Relaxed structures: Li8SeS3

In Li8SeS3, every Li atom was replaced by Na, K or Ag. Each began in the structure of Li8SeS3, and the atoms and the lattice relaxed within its symmetry.

Li8SeS3 (Pm-3m), relaxed in AM05 (SIESTA):
{"group": "Pm-3m", "cell": {"a": 5.803}, "sites": [["Li", "8g", 0.254, 0.254, 0.254], ["S", "3c", 0, 0.5, 0.5], ["Se", "1a", 0, 0, 0]]}

Na8SeS3 (Pm-3m), relaxed in PBE (VASP):
{"group": "Pm-3m", "cell": {"a": 6.64}, "sites": [["Na", "8g", 0.2535, 0.2535, 0.2535], ["S", "3c", 0, 0.5, 0.5], ["Se", "1a", 0, 0, 0]]}

Na8SeS3 (Pm-3m), relaxed in AM05 (SIESTA):
{"group": "Pm-3m", "cell": {"a": 6.633}, "sites": [["Na", "8g", 0.2533, 0.2533, 0.2533], ["S", "3c", 0, 0.5, 0.5], ["Se", "1a", 0, 0, 0]]}

K8SeS3 (Pm-3m), relaxed in AM05 (SIESTA):
{"group": "Pm-3m", "cell": {"a": 7.491}, "sites": [["K", "8g", 0.2532, 0.2532, 0.2532], ["S", "3c", 0, 0.5, 0.5], ["Se", "1a", 0, 0, 0]]}

Ag8SeS3 (Pm-3m), unstable to distortion according to a learned potential, relaxed in AM05 (SIESTA):
{"group": "Pm-3m", "cell": {"a": 6.202}, "sites": [["Ag", "8g", 0.2564, 0.2564, 0.2564], ["S", "3c", 0, 0.5, 0.5], ["Se", "1a", 0, 0, 0]]}
